Relaxed structures: PbMoO4

In PbMoO4, a fraction x of the Pb atoms was replaced by Ba. Every composition used one cell of 12 atoms with 2 of these sites, and the atoms and the lattice relaxed.

PbMoO4 (I41/a), relaxed in optB86b-vdW (VASP):
{"group": "I4_1/a", "origin": 2, "cell": {"a": 5.429, "c": 12.016}, "sites": [["Mo", "4a", 0, 0.25, 0.125], ["O", "16f", 0.141, 0.485, 0.2069], ["Pb", "4b", 0, 0.25, 0.625]]}

PbMoO4 (I41/a), relaxed in vdW-DF-C09 (SIESTA):
{"group": "I4_1/a", "origin": 2, "cell": {"a": 5.42, "c": 12.005}, "sites": [["Mo", "4b", 0, 0.25, 0.625], ["O", "16f", 0.144, 0.4847, 0.7077], ["Pb", "4a", 0, 0.25, 0.125]]}

BaPbMo2O8 (I-4), relaxed in r2SCAN (our DFT code):
{"group": "I-4", "cell": {"a": 5.541, "c": 12.386}, "sites": [["Ba", "2d", 0, 0.5, 0.75], ["Mo", "2b", 0, 0, 0.5], ["Mo", "2c", 0, 0.5, 0.25], ["O", "8g", 0.1221, 0.7351, 0.1695], ["O", "8g", 0.1383, 0.2291, 0.5785], ["Pb", "2a", 0, 0, 0]]}

BaPbMo2O8 (I-4), relaxed in vdW-DF-C09 (SIESTA):
{"group": "I-4", "cell": {"a": 5.49, "c": 12.333}, "sites": [["Ba", "2d", 0, 0.5, 0.75], ["Mo", "2b", 0, 0, 0.5], ["Mo", "2c", 0, 0.5, 0.25], ["O", "8g", 0.1268, 0.7377, 0.1683], ["O", "8g", 0.1423, 0.2315, 0.58], ["Pb", "2a", 0, 0, 0]]}

BaMoO4 (I41/a), relaxed in optB86b-vdW (VASP):
{"group": "I4_1/a", "origin": 2, "cell": {"a": 5.592, "c": 12.715}, "sites": [["Ba", "4a", 0, 0.25, 0.125], ["Mo", "4b", 0, 0.25, 0.625], ["O", "16f", 0.1226, 0.4837, 0.7031]]}

BaMoO4 (I41/a), relaxed in vdW-DF-C09 (SIESTA):
{"group": "I4_1/a", "origin": 2, "cell": {"a": 5.543, "c": 12.736}, "sites": [["Ba", "4a", 0, 0.25, 0.125], ["Mo", "4b", 0, 0.25, 0.625], ["O", "16f", 0.1232, 0.487, 0.7035]]}
